Relaxed structures: TaMo3As4

A uniaxial stress strained TaMo3As4 along [0001]. Positive strain is tensile. The atoms and the rest of the lattice relaxed, so that the only stress is the imposed one.

TaMo3As4 (P-6m2), relaxed in PBEsol (VASP):
{"group": "P-6m2", "cell": {"a": 6.667, "c": 3.358}, "sites": [["As", "1a", 0, 0, 0], ["As", "3j", 0.0054, 0.5027, 0], ["Mo", "3k", 0.1654, 0.3308, 0.5], ["Ta", "1f", "2/3", "1/3", 0.5]]}

TaMo3As4 (P-6m2), relaxed in optB88-vdW (CP2K):
{"group": "P-6m2", "cell": {"a": 6.803, "c": 3.406}, "sites": [["As", "1a", 0, 0, 0], ["As", "3j", 0.0039, 0.502, 0], ["Mo", "3k", 0.1653, 0.3307, 0.5], ["Ta", "1f", "2/3", "1/3", 0.5]]}

TaMo3As4 (P-6m2), -1% uniaxial strain along [0001], relaxed in PBE (GPAW):
{"group": "P-6m2", "cell": {"a": 6.777, "c": 3.349}, "sites": [["As", "1a", 0, 0, 0], ["As", "3j", 0.0058, 0.5029, 0], ["Mo", "3k", 0.1653, 0.3306, 0.5], ["Ta", "1f", "2/3", "1/3", 0.5]]}

TaMo3As4 (P-6m2), -1% uniaxial strain along [0001], relaxed in optB88-vdW (CP2K):
{"group": "P-6m2", "cell": {"a": 6.83, "c": 3.37}, "sites": [["As", "1a", 0, 0, 0], ["As", "3j", 0.0042, 0.5021, 0], ["Mo", "3k", 0.1653, 0.3307, 0.5], ["Ta", "1f", "2/3", "1/3", 0.5]]}

TaMo3As4 (P-6m2), +1% uniaxial strain along [0001], relaxed in PBE (GPAW):
{"group": "P-6m2", "cell": {"a": 6.723, "c": 3.416}, "sites": [["As", "1a", 0, 0, 0], ["As", "3j", 0.0053, 0.5027, 0], ["Mo", "3k", 0.1653, 0.3306, 0.5], ["Ta", "1f", "2/3", "1/3", 0.5]]}

TaMo3As4 (P-6m2), +1% uniaxial strain along [0001], relaxed in optB88-vdW (CP2K):
{"group": "P-6m2", "cell": {"a": 6.778, "c": 3.438}, "sites": [["As", "1a", 0, 0, 0], ["As", "3j", 0.0037, 0.5019, 0], ["Mo", "3k", 0.1653, 0.3306, 0.5], ["Ta", "1f", "2/3", "1/3", 0.5]]}

TaMo3As4 (P-6m2), +2% uniaxial strain along [0001], relaxed in PBE (GPAW):
{"group": "P-6m2", "cell": {"a": 6.698, "c": 3.45}, "sites": [["As", "1a", 0, 0, 0], ["As", "3j", 0.0051, 0.5025, 0], ["Mo", "3k", 0.1653, 0.3306, 0.5], ["Ta", "1f", "2/3", "1/3", 0.5]]}

TaMo3As4 (P-6m2), +2% uniaxial strain along [0001], relaxed in PBEsol (VASP):
{"group": "P-6m2", "cell": {"a": 6.613, "c": 3.426}, "sites": [["As", "1a", 0, 0, 0], ["As", "3j", 0.0049, 0.5025, 0], ["Mo", "3k", 0.1655, 0.3309, 0.5], ["Ta", "1f", "2/3", "1/3", 0.5]]}

TaMo3As4 (P-6m2), +2% uniaxial strain along [0001], relaxed in optB88-vdW (CP2K):
{"group": "P-6m2", "cell": {"a": 6.753, "c": 3.472}, "sites": [["As", "1a", 0, 0, 0], ["As", "3j", 0.0035, 0.5017, 0], ["Mo", "3k", 0.1653, 0.3306, 0.5], ["Ta", "1f", "2/3", "1/3", 0.5]]}

TaMo3As4 (P-6m2), +2% uniaxial strain along [0001], other dimensions held, relaxed in PBE (GPAW):
{"group": "P-6m2", "cell": {"a": 6.75, "c": 3.45}, "sites": [["As", "1a", 0, 0, 0], ["As", "3j", 0.0051, 0.5026, 0], ["Mo", "3k", 0.1652, 0.3305, 0.5], ["Ta", "1f", "2/3", "1/3", 0.5]]}

TaMo3As4 (P-6m2), +2% uniaxial strain along [0001], other dimensions held, relaxed in optB88-vdW (CP2K):
{"group": "P-6m2", "cell": {"a": 6.8, "c": 3.472}, "sites": [["As", "1a", 0, 0, 0], ["As", "3j", 0.0035, 0.5017, 0], ["Mo", "3k", 0.1653, 0.3305, 0.5], ["Ta", "1f", "2/3", "1/3", 0.5]]}
